RuCo4Ni3 (Pmmm)

The starting structure is that of Ni (Fm-3m), with 1/2 of the Ni replaced by Co and 1/8 of the Ni replaced by Ru in one ordered arrangement.

The geometry is from PBEsol (VASP, 500 eV cutoff) under symmetry constraints. Single-point runs followed with r2SCAN (VASP) and mBEEF (VASP). Values from the machine-learned potential MACE-MPA-0 follow a separate relaxation.

Computing times, on virtual CPUs of a shared Intel Xeon server
Method | k-points | One run
PBEsol (VASP) | 11×11×6 | not given
r2SCAN (VASP) | 11×11×6 | not given
mBEEF (VASP) | 11×11×6 | not given
MS0 (VASP) | 11×11×6 | not given
MACE-MPA-0 | n/a | under 1 s on 1 CPU
PBEsol+DMFT (w2dynamics) | 10×10×6 | 16 min on 16 CPUs
One run is the wall time to compute the 8-atom cell from scratch, at fixed geometry with those k-points, plus any analysis of its bands, orbitals and charges, which differs between methods. DMFT's k-points and times are for primitive cells, which can have fewer atoms, and one run covers its bands and all the iterations of its loop.

mBEEF is a meta-GGA that was fitted to molecules, solids and adsorption together. The density of states is a broadened average over interpolated bands, and can be 20% or more from the value at the Fermi level itself. Bulk RuCo4Ni3 was computed with parallel spins. At its relaxed geometry under PBEsol, the lower of two antiparallel starts ends within 15 meV per magnetic atom, so the true order is left open.

The crystal is orthorhombic (Pmmm). Its primitive cell in POSCAR format:
RuCo4Ni3
1.0
3.5282 0 0
0 3.5117 0
0 0 6.9315
Co Ni Ru
4 3 1
Direct
0.5 0.5 0
0.5 0 0.2447
0.5 0.5 0.5
0.5 0 0.7553
0 0 0
0 0.5 0.2437
0 0.5 0.7563
0 0 0.5

At 0 K, MACE-MPA-0 finds no imaginary vibration in a supercell of 32 atoms. In PBEsol it is unstable against its elements.

Property | Method and value
Formation energy (eV/atom) | PBEsol gives 0.086, MACE-MPA-0 gives 0.077
Spin moment per atom (μB) | PBEsol gives 0.95, r2SCAN gives 1.37, mBEEF gives 1.34
Volume per atom (Å³) | PBEsol gives 10.74, MACE-MPA-0 gives 11.40
Bulk modulus (GPa) | MACE-MPA-0 gives 223
Density of states at E_F (states/eV per atom) | PBEsol gives 1.50, r2SCAN gives 0.84, mBEEF gives 0.85

It has no band gap in PBEsol, and the states at the Fermi level are mainly Co d and Ni d. Dynamical mean-field theory (PBEsol+DMFT in w2dynamics; U = 7.3 eV and J = 0.88 eV on Co d; U = 8.5 eV and J = 0.93 eV on Ni d; U = 4.7 eV and J = 0.62 eV on Ru d) describes the paramagnet at 600 K. Such results depend on U and J. The paramagnet is a Fermi liquid. It has a mass enhancement of 2.2 and unscreened d moments of up to 0.9 μB.